Relaxed structures: ScCl3

In strained ScCl3, one Cl atom in 24 was replaced by S, Se or Te. All runs used one cell of 32 atoms, in which the atoms and the lattice normal to the strained plane relaxed.

S substituting for Cl in ScCl3 (R-3), under +1.5% of biaxial strain in the (0001) plane, 1 in 24, spin-polarized, relaxed in PBE+D3(BJ):
32
Lattice="0.0181 -7.4198 5.8305 6.4646 3.7459 5.8957 -6.4284 3.7459 5.8562" pbc="T T T"
Cl 0.909 -1.852 4.417
Cl -2.048 0.172 4.41
Cl 1.127 1.806 4.53
Sc 0.017 -3.692 5.825
Sc 0.001 0.015 5.837
Sc -3.211 1.879 5.826
Sc 3.239 1.871 5.9
Cl -1.137 -5.403 7.235
Cl 2.07 -3.837 7.246
Cl -0.9 -1.838 7.249
Cl 2.1 0.122 7.237
Cl -4.351 0.179 7.248
Cl -4.161 3.758 7.226
S -1.159 1.728 7.338
Cl 5.304 1.726 7.29
Cl 2.35 3.731 7.311
Cl -2.198 -3.668 10.349
Cl 4.147 -3.679 10.321
Cl -5.225 -1.652 10.281
Cl 1.205 -1.662 10.328
Cl -2.005 -0.095 10.3
Cl 4.42 -0.118 10.323
Cl 0.955 1.914 10.336
Cl -2.029 3.927 10.33
Cl 1.172 5.472 10.315
Sc -3.192 -1.806 11.716
Sc 3.265 -1.824 11.734
Sc 0.049 0.054 11.727
Sc 0.039 3.775 11.728
Cl -1.138 -1.643 13.129
Cl 2.101 -0.114 13.141
Cl -0.85 1.907 13.135

Se substituting for Cl in ScCl3 (R-3), under +1.5% of biaxial strain in the (0001) plane, 1 in 24, spin-polarized, relaxed in PBE+D3(BJ):
32
Lattice="0.0278 -7.4117 5.8427 6.4744 3.754 5.9342 -6.4187 3.754 5.8731" pbc="T T T"
Cl 0.917 -1.85 4.42
Cl -2.03 0.199 4.442
Cl 1.161 1.803 4.54
Sc 0.018 -3.683 5.835
Sc -3.224 1.905 5.83
Sc 0.031 0.016 5.85
Sc 3.258 1.87 5.929
Cl -1.129 -5.4 7.244
Cl -4.194 3.781 7.221
Cl 2.073 -3.825 7.255
Cl -0.886 -1.832 7.261
Cl 2.13 0.104 7.251
Cl -4.345 0.199 7.267
Cl 5.316 1.729 7.329
Cl 2.363 3.724 7.347
Se -1.105 1.831 7.465
Cl -5.212 -1.622 10.295
Cl -1.976 -0.069 10.338
Cl 4.172 -3.665 10.365
Cl -2.204 -3.638 10.358
Cl 1.222 -1.654 10.378
Cl 4.428 -0.102 10.375
Cl 1.006 1.919 10.416
Cl -1.999 3.935 10.381
Cl 1.176 5.475 10.356
Sc -3.187 -1.783 11.737
Sc 3.283 -1.818 11.783
Sc 0.069 0.059 11.784
Sc 0.062 3.782 11.79
Cl -1.138 -1.641 13.165
Cl 2.114 -0.121 13.203
Cl -0.834 1.912 13.19

Te substituting for Cl in ScCl3 (R-3), under +1.5% of biaxial strain in the (0001) plane, 1 in 24, spin-polarized, relaxed in PBE+D3(BJ):
32
Lattice="0.0439 -7.3886 5.8877 6.4905 3.7771 6.0413 -6.4026 3.7771 5.9446" pbc="T T T"
Cl 0.928 -1.838 4.445
Cl -1.998 0.258 4.509
Cl 1.231 1.811 4.591
Sc 0.017 -3.654 5.874
Sc 0.08 0.03 5.89
Sc -3.24 1.956 5.862
Sc 3.293 1.879 6.027
Cl -4.254 3.823 7.243
Cl -1.117 -5.378 7.289
Cl 2.07 -3.794 7.299
Cl -0.869 -1.807 7.304
Cl 2.177 0.079 7.306
Cl -4.324 0.245 7.336
Cl 5.34 1.741 7.445
Cl 2.396 3.722 7.46
Te -1.02 1.991 7.683
Cl -2.212 -3.558 10.436
Cl -5.192 -1.548 10.384
Cl 4.214 -3.622 10.514
Cl 1.243 -1.622 10.543
Cl 4.437 -0.056 10.53
Cl -1.928 -0.007 10.485
Cl 1.182 5.49 10.504
Cl 1.089 1.947 10.639
Cl -1.946 3.968 10.565
Sc -3.185 -1.724 11.844
Sc 3.313 -1.787 11.937
Sc 0.1 0.086 11.967
Sc 0.106 3.814 11.988
Cl -1.152 -1.608 13.313
Cl 2.134 -0.122 13.39
Cl -0.803 1.939 13.375
